Relaxed structures: NbRu4MoC6

A uniaxial stress strained NbRu4MoC6 along [0001]. Positive strain is tensile. The atoms and the rest of the lattice relaxed, so that the only stress is the imposed one.

NbRu4MoC6 (P-6m2), +1.5% uniaxial strain along [0001], relaxed in PBEsol (Quantum ESPRESSO):
{"group": "P-6m2", "cell": {"a": 2.881, "c": 16.717}, "sites": [["C", "2i", "2/3", "1/3", 0.0818], ["C", "2i", "2/3", "1/3", 0.2462], ["C", "2i", "2/3", "1/3", 0.4084], ["Mo", "1a", 0, 0, 0], ["Nb", "1b", 0, 0, 0.5], ["Ru", "2g", 0, 0, 0.1675], ["Ru", "2g", 0, 0, 0.3281]]}

NbRu4MoC6 (P-6m2), +3% uniaxial strain along [0001], relaxed in PBEsol (Quantum ESPRESSO):
{"group": "P-6m2", "cell": {"a": 2.869, "c": 16.964}, "sites": [["C", "2i", "2/3", "1/3", 0.0816], ["C", "2i", "2/3", "1/3", 0.246], ["C", "2i", "2/3", "1/3", 0.4082], ["Mo", "1a", 0, 0, 0], ["Nb", "1b", 0, 0, 0.5], ["Ru", "2g", 0, 0, 0.167], ["Ru", "2g", 0, 0, 0.3281]]}

NbRu4MoC6 (P-6m2), +4.5% uniaxial strain along [0001], relaxed in PBEsol (Quantum ESPRESSO):
{"group": "P-6m2", "cell": {"a": 2.86, "c": 17.211}, "sites": [["C", "2i", "2/3", "1/3", 0.0813], ["C", "2i", "2/3", "1/3", 0.2456], ["C", "2i", "2/3", "1/3", 0.4078], ["Mo", "1a", 0, 0, 0], ["Nb", "1b", 0, 0, 0.5], ["Ru", "2g", 0, 0, 0.1667], ["Ru", "2g", 0, 0, 0.3278]]}

NbRu4MoC6 (P-6m2), +4.5% uniaxial strain along [0001], other dimensions held, relaxed in PBEsol (Quantum ESPRESSO):
{"group": "P-6m2", "cell": {"a": 2.892, "c": 17.211}, "sites": [["C", "2i", "2/3", "1/3", 0.0811], ["C", "2i", "2/3", "1/3", 0.2455], ["C", "2i", "2/3", "1/3", 0.4076], ["Mo", "1a", 0, 0, 0], ["Nb", "1b", 0, 0, 0.5], ["Ru", "2g", 0, 0, 0.1669], ["Ru", "2g", 0, 0, 0.3279]]}
